LuIr2Al3 (P6/mmm)

This crystal was derived from YIr2Al3 (P6/mmm) by replacing Y by Lu.

r2SCAN: meta-GGA DFT (our DFT code), gave the structure
PBEsol: plane-wave DFT (our DFT code), relaxed for itself

Computing times, on virtual CPUs of a shared AMD EPYC server
Method | k-points | One run
r2SCAN (our DFT code) | 8×8×9 | 38 s on 1 CPU
PBEsol (our DFT code) | 8×8×9 | 26 s on 1 CPU
LAK (VASP) | 8×8×9 | not given
HSE06 (our DFT code) | 7×7×7 | 39 s on 4 CPUs
HSEsol (our DFT code) | 7×7×7 | 30 s on 4 CPUs
One run is the wall time to compute the 6-atom cell from scratch, at fixed geometry with those k-points, plus any analysis of its bands, orbitals and charges, which differs between methods.

The plasma energy is the unscreened one, from the bands' slopes on the Fermi surface, which was sampled on a fine grid of its own, and not on the k-mesh. It is not the plasmon's energy, which is shifted by transitions between bands. Among metals that have been measured, Drude fits to optical data mostly come within 10% of such values for simple and noble metals. They are up to about 40% lower for transition metals and their compounds, and lower still for strongly correlated ones. The mean over directions is a root mean square, and can be far from the value in any one direction: here the values in the basal plane and along c differ by a factor of up to 1.7. Spin-orbit coupling can matter with Ir: in tests on metals with 5d elements, it lowered the plasma energy by 5% typically and 17% at most. The resistivity is only the part that phonons cause in a perfect, ordered crystal, by the Boltzmann equation with harmonic phonons and no thermal expansion. In tests, half of 74 compounds measured 1.1 to 2 times r2SCAN's value, or 1.2 to 2.1 times PBEsol's, in part from their defects. A quarter measured more, carbides often several times as much, and a few about a third less than was computed. Spin-orbit coupling is left out, and can matter with Ir: in tests with Ta, W, Re, Ir and Pt, leaving it out put the resistivity 4 to 36% low. The mean over directions is the inverse of the mean conductivity, and is near a polycrystal's value.

Formation energy (eV/atom): r2SCAN gives −0.886, PBEsol gives −0.777
Volume per atom (Å³): r2SCAN gives 16.65, PBEsol gives 16.50
Resistivity from phonons at 300 K (mean over directions), in μΩ cm: r2SCAN gives 18.5, PBEsol gives 19.0
Drude plasma energy (mean over directions), in eV: r2SCAN gives 5.30, PBEsol gives 5.12

It has no band gap in r2SCAN. It has none in HSE06 or HSEsol either.

At 0 K, r2SCAN finds no imaginary vibration in a supercell of 72 atoms.

The crystal is hexagonal (P6/mmm). Its primitive cell in POSCAR format:
LuIr2Al3
1.0
5.328 0 0
-2.664 4.6142 0
0 0 4.0641
Al Lu Ir
3 1 2
Direct
0.5 0 0.5
0.5 0.5 0.5
0 0.5 0.5
0 0 0
0.3333 0.6667 0
0.6667 0.3333 0